Orthorhombic WTeMo2O12 from first principles

This crystal was modelled from WMoO6 (Imma; itself made from WO3 by substitution) by replacing 50% of the W by Te in an ordered pattern.

VASP relaxed the cell in LDA, with PBE PAW potentials (O, Mo_sv, Te, W_sv), a 520 eV cutoff, Gaussian smearing of 0.02 eV. That geometry also served for the hybrid HSE06@PBE (GPAW). A copy was also relaxed with the machine-learned potential PET-MAD-S 1.6.

Computing times, on virtual CPUs of a shared server
Method | k-points | One run
LDA (VASP) | 5×5×5 | not given
r2SCAN (VASP) | 5×5×5 | not given
HSE06@PBE (GPAW) | 3×3×3 | 9.2 min on 6 CPUs
PET-MAD-S 1.6 | n/a | under 1 s on 1 CPU
One run is the wall time to compute the 16-atom cell from scratch, at fixed geometry with those k-points, plus any analysis of its bands, orbitals and charges, which differs between methods.

A machine-learned potential finds that this structure, once disturbed, distorts and gains at least 33 meV per atom. Spin-orbit coupling is left out of the properties listed below, though the crystal holds Te and W.

Band gap (eV): LDA gives 1.14, HSE06@PBE gives 2.78
Formation energy (eV/atom): LDA gives −2.035
Volume per atom (Å³): LDA gives 13.45, PET-MAD-S 1.6 gives 13.68

In LDA the gap is nearly direct; the valence edge is mainly O p.

At 0 K, PET-MAD-S 1.6 finds it unstable, with imaginary vibration at the zone centre (down to 323i cm⁻¹).

{"space_group": "Imm2 (No. 44)", "abc_angstrom": [7.519, 7.523, 7.607], "angles": [90, 90, 90], "sites": [["O", "2b", 0.5, 0, 0.0059], ["O", "2a", 0, 0, 0.9983], ["O", "4c", 0.2494, 0, 0.2525], ["O", "4d", 0, 0.2483, 0.2524], ["O", "4c", 0.2491, 0, 0.7545], ["O", "4d", 0, 0.2504, 0.7538], ["O", "2b", 0, 0.5, 0.0032], ["O", "2a", 0, 0, 0.4966], ["Mo", "2a", 0, 0, 0.2286], ["Mo", "2b", 0.5, 0, 0.2561], ["Te", "2b", 0, 0.5, 0.2558], ["W", "2a", 0, 0, 0.7292]]}